Monoclinic VMn2 from first principles

This crystal was derived from VMo2 (C2/m) by replacing Mo by Mn.

The geometry is from r2SCAN (our DFT code, 500 eV cutoff) under symmetry constraints. Values from PBEsol (our DFT code) follow a separate relaxation.

Computing times, on virtual CPUs of a shared AMD EPYC server
Method | k-points | One run
r2SCAN (our DFT code) | 9×9×8 | 2.3 min on 1 CPU
PBEsol (our DFT code) | 9×9×8 | 1.7 min on 1 CPU
MS-B86bl (VASP) | 9×9×8 | not given
r2SCAN+rVV10 (our DFT code) | 9×9×8 | 40 s on 2 CPUs
One run is the wall time to compute the 6-atom cell from scratch, at fixed geometry with those k-points, plus any analysis of its bands, orbitals and charges, which differs between methods.

r2SCAN tends to overstate a metal's moments. The formation energy's elemental references include antiferromagnetic fcc Mn. The density of states is a broadened average over interpolated bands, and can be 20% or more from the value at the Fermi level itself. The spins were started parallel, and another order may lie lower.

The crystal is monoclinic (C2/m). Its primitive cell in POSCAR format:
VMn2
1.0
4.5495 -2.1272 0.0541
4.5495 2.1272 0.0541
-2.9628 0 4.3323
V Mn
2 4
Direct
0.1709 0.1709 0.2456
0.8291 0.8291 0.7544
0.1756 0.1756 0.7476
0.8244 0.8244 0.2524
0.4866 0.4866 0.7391
0.5134 0.5134 0.2609

At 0 K, r2SCAN finds no imaginary vibration at the zone centre.

Property | Method and value
Formation energy (eV/atom) | PBEsol gives −0.141
Spin moment per atom (μB) | PBEsol gives 0.06
Volume per atom (Å³) | PBEsol gives 11.08
Bulk modulus (GPa) | PBEsol gives 269
Density of states at E_F (states/eV per atom) | PBEsol gives 1.22
Shear modulus (GPa) | PBEsol gives 126
Debye temperature from elasticity (K) | PBEsol gives 591
Highest phonon at Γ (cm⁻¹) | PBEsol gives 351

The hybrid HSE06 in our DFT code has no result, as its electronic state failed the program's own checks. The machine-learned potential SevenNet-0 has no result, as it relaxes the crystal to another structure.